GaAl7P4As4 (Cm)

The starting structure is that of AlAs (F-43m), with 1/8 of the Al replaced by Ga and 1/2 of the As replaced by P in one ordered arrangement.

How was it computed?
We optimised the atoms and lattice with plane-wave r2SCAN in our DFT code, keeping the symmetry. For comparison we relaxed it with PBEsol (our DFT code).

Computing times, on virtual CPUs of a shared Intel Xeon server
Method | k-points | One run
r2SCAN (our DFT code) | 6×6×6 | 2.6 min on 6 CPUs
r2SCAN (VASP) | 6×6×6 | not given
PBEsol (our DFT code) | 6×6×6 | 2.7 min on 6 CPUs
SCAN+rVV10 (VASP) | 6×6×6 | not given
r2SCAN+SOC (our DFT code) | 6×6×6 | 9.6 min on 4 CPUs
HSE06 (VASP) | 3×3×3 | not given
One run is the wall time to compute the 16-atom cell from scratch, at fixed geometry with those k-points, plus any analysis of its bands, orbitals and charges, which differs between methods. Semilocal runs correct the energies, forces and stresses of HSE06 (VASP) for a coarse k-mesh, and a single run's time leaves them out.

The formation energy's elemental references include orthorhombic P. The hardness isn't simulated, but is estimated as 0.151 times the shear modulus, by Teter's empirical rule. In tests on known covalent crystals, that was typically within 20% of the measured hardness, and at times 50% off. It leaves out the hardening of real samples by alloying, dopants and other defects.

Where are the atoms?
data_GaAl7P4As4
_symmetry_space_group_name_H-M 'Cm'
_symmetry_Int_Tables_number 8
_cell_length_a 17.166
_cell_length_b 3.944
_cell_length_c 13.078
_cell_angle_alpha 90
_cell_angle_beta 128.5
_cell_angle_gamma 90
loop_
_atom_site_label
_atom_site_fract_x
_atom_site_fract_y
_atom_site_fract_z
Al1 0.9951 0 0.9935
Al2 0.252 0 0.7447
Al3 0.5051 0 0.5063
Al4 0.3737 0 0.1265
Al5 0.7478 0 0.2553
Al6 0.6216 0 0.8686
Al7 0.8762 0 0.6238
P1 0.8433 0 0.7761
P2 0.0953 0 0.5332
P3 0.4676 0 0.6539
P4 0.7191 0 0.4109
Ga1 0.1282 0 0.3812
As1 0.9697 0 0.1582
As2 0.3442 0 0.2867
As3 0.2186 0 0.9016
As4 0.5926 0 0.0295

What does the calculation predict?
Method | Formation energy (eV/atom) | Bulk modulus (GPa) | Vickers hardness estimate (GPa) | Shear modulus (GPa)
r2SCAN | −0.657 | n/a | n/a | n/a
PBEsol | −0.482 | 79 | 6.5 | 43

What is known of its stability?
At 0 K, PBEsol finds no imaginary vibration at the zone centre.